Relaxed structures: MgZnO2

One point defect at a time was put into MgZnO2: O vacancy (next to 4 Zn); Zn vacancy (site 1 of 2); Zn vacancy (site 2 of 2). The perfect cell has 32 atoms. Its lattice was held, and the atoms relaxed.

A neutral O vacancy (next to 4 Zn) in MgZnO2 (P3m1), 32-atom cell, relaxed in PBE (VASP):
{"group": "P3m1", "cell": {"a": 6.595, "c": 10.436}, "sites": [["Mg", "1a", 0, 0, 0.7481], ["Mg", "1b", "1/3", "2/3", 0.9939], ["Mg", "3d", 0.3315, 0.1658, 0.999], ["Mg", "3d", 0.5009, 0.0017, 0.7452], ["O", "1a", 0, 0, 0.9388], ["O", "1b", "1/3", "2/3", 0.1866], ["O", "1b", "1/3", "2/3", 0.6954], ["O", "3d", 0.3269, 0.1634, 0.1925], ["O", "3d", 0.3306, 0.1653, 0.6895], ["O", "3d", 0.501, 0.002, 0.4437], ["O", "3d", 0.5011, 0.0023, 0.9385], ["Zn", "1a", 0, 0, 0.2735], ["Zn", "1b", "1/3", "2/3", 0.5021], ["Zn", "3d", 0.0008, 0.5004, 0.2497], ["Zn", "3d", 0.3113, 0.1556, 0.4957]]}

A neutral Zn vacancy (site 1 of 2) in MgZnO2 (P3m1), 32-atom cell, spin-polarized, relaxed in PBE (VASP):
{"group": "P3m1", "cell": {"a": 6.595, "c": 10.436}, "sites": [["Mg", "1a", 0, 0, 0.7432], ["Mg", "1b", "1/3", "2/3", 0.9958], ["Mg", "3d", 0.0006, 0.5003, 0.7479], ["Mg", "3d", 0.333, 0.1665, 0.9942], ["O", "1a", 0, 0, 0.4669], ["O", "1a", 0, 0, 0.9371], ["O", "1b", "1/3", "2/3", 0.1901], ["O", "1b", "1/3", "2/3", 0.6939], ["O", "3d", 0.0002, 0.5001, 0.4428], ["O", "3d", 0.002, 0.501, 0.9384], ["O", "3d", 0.3364, 0.1682, 0.6955], ["O", "3d", 0.3634, 0.1817, 0.1852], ["Zn", "1b", "1/3", "2/3", 0.5023], ["Zn", "3d", 0.0008, 0.5004, 0.2496], ["Zn", "3d", 0.333, 0.1665, 0.501]]}

A neutral Zn vacancy (site 2 of 2) in MgZnO2 (P3m1), 32-atom cell, spin-polarized, relaxed in PBE (VASP):
{"group": "P3m1", "cell": {"a": 6.595, "c": 10.436}, "sites": [["Mg", "1a", 0, 0, 0.7481], ["Mg", "1b", "1/3", "2/3", 0.9853], ["Mg", "3d", 0.3331, 0.1665, 0.9967], ["Mg", "3d", 0.5012, 0.0023, 0.7473], ["O", "1a", 0, 0, 0.4426], ["O", "1a", 0, 0, 0.9395], ["O", "1b", "1/3", "2/3", 0.1834], ["O", "1b", "1/3", "2/3", 0.726], ["O", "3d", 0.3326, 0.1663, 0.6935], ["O", "3d", 0.3327, 0.1663, 0.1886], ["O", "3d", 0.5027, 0.0053, 0.9406], ["O", "3d", 0.5132, 0.0264, 0.4378], ["Zn", "1a", 0, 0, 0.2481], ["Zn", "3d", 0.0039, 0.5019, 0.2495], ["Zn", "3d", 0.332, 0.166, 0.502]]}
